Computed properties of Sc2NbVO8 (Amm2)

Sc2NbVO8 was derived from ScVO4 (Cmcm) by replacing 50% of the V by Nb in an ordered pattern.

How was it computed?
The geometry is from HSE06 (VASP, 520 eV cutoff) under symmetry constraints. Values from r2SCAN (VASP) and the machine-learned potential MACE-MPA-0 follow a separate relaxation.

Computing times, on virtual CPUs of a shared Intel Xeon server
Method | k-points | One run
HSE06 (VASP) | 3×3×2 | not given
r2SCAN (VASP) | 6×6×4 | not given
TPSS (Quantum ESPRESSO) | 6×6×4 | 8 min on 16 CPUs
r2SCANh (VASP) | 3×3×2 | not given
HSE06+BSE (VASP) | 5×5×4 | not given
MACE-MPA-0 | n/a | under 1 s on 1 CPU
PBEsol+DMFT (w2dynamics) | 8×8×6 | not given
One run is the wall time to compute the 12-atom cell from scratch, at fixed geometry with those k-points, plus any analysis of its bands, orbitals and charges, which differs between methods. Semilocal runs correct the energies, forces and stresses of HSE06 (VASP) for a coarse k-mesh, and a single run's time leaves them out. The time of a method with +BSE in its name includes its semilocal bands and screening, but not the run whose gap it borrows. DMFT's k-points and times are for primitive cells, which can have fewer atoms, and one run covers its bands and all the iterations of its loop.

Optical values are for the mean permittivity over polarisations, from direct transitions, broadened by 0.1 eV or more, and lack excitons, local fields and phonons. They have a k-mesh of their own (12×12×8), which can leave them a few per cent off. For HSE06 they come from its own bands, often on a coarser mesh. The onset of absorption is not the band gap. In tests on known crystals, it was typically 23% too low in PBEsol and 8% too low in r2SCAN, but 9% too high with the hybrid HSE06. In tests on transparent crystals, the index at 589 nm was typically 11% too high in PBEsol and 6% too high in r2SCAN, and 3 or 4% off with the hybrid HSE06. The HSE06 k-mesh is coarse, which can put its gap about 0.1 eV off.

Where are the atoms?
Orthorhombic, Amm2 (No. 38), with a = 6.545 Å, b = 5.818 Å, c = 8.638 Å
O 4c (0.220, 0, 0.765), 4c (0.297, 0, 0.243), 4d (0, 0.229, 0.023), 4e (1/2, 0.255, 0.471)
Sc 4c (0.254, 0, 0.998)
Nb 2a (0, 0, 0.642)
V 2b (1/2, 0, 0.357)

What does the calculation predict?
Property | Method and value
Band gap (eV) | HSE06 gives 4.94, r2SCAN gives 3.59
Formation energy (eV/atom) | HSE06 gives −3.105, r2SCAN gives −3.207
Volume per atom (Å³) | HSE06 gives 13.70, r2SCAN gives 13.64, MACE-MPA-0 gives 14.12
Onset of strong absorption (10 per μm), in eV | HSE06 gives 5.47, r2SCAN gives 4.12
Reflectance at 589 nm (%) | HSE06 gives 10.7, r2SCAN gives 13.9
Refractive index at 589 nm | HSE06 gives 1.97, r2SCAN gives 2.19

In HSE06 the gap is nearly direct; the conduction edge is mainly V d and Sc d. mBJ in the program VASP has no result, as it failed a test of convergence. Dynamical mean-field theory (PBEsol+DMFT in w2dynamics; U = 5.8 eV and J = 0.64 eV on V d; a static U of 8 eV on O p) describes the paramagnet at 600 K. Such results depend on U and J, and a gap is typically 0.6 eV off. The paramagnet is an insulator, whose states are 2% V d just below the gap and 71% just above. It has a gap of about 4.0 eV and no large unscreened d moment. Excitons were added by the Bethe-Salpeter equation (HSE06+BSE, in VASP), on PBEsol bands moved rigidly to the gap of HSE06. In tests, such excitons' binding energies lay up to 35% above those of published calculations. The ions are held still. In a polar crystal their screening weakens the real binding, at times severalfold if it is well under 1 eV. The equation's k-mesh and limited bands can put its refractive index 5% off, or 10% near the absorption edge. HSE06's gap is often 1 to 3 eV too narrow in a wide-gap crystal, and about 1 eV in a thin film, which puts the excitons too low by as much, and an index up to 15% too high. In HSE06+BSE, the lowest direct exciton's binding energy is 1.33 eV, the lowest bright exciton's energy is 3.85 eV and the mean refractive index at 589 nm is 2.13. The binding energy counts from the smallest direct gap, and that exciton is dark or weak.

What is known of its stability?
At 0 K, MACE-MPA-0 finds no imaginary vibration in a supercell of 48 atoms. Its HSE06 energy of mixing from ScVO4 and ScNbO4 in the Cmcm structure is +7 meV/atom.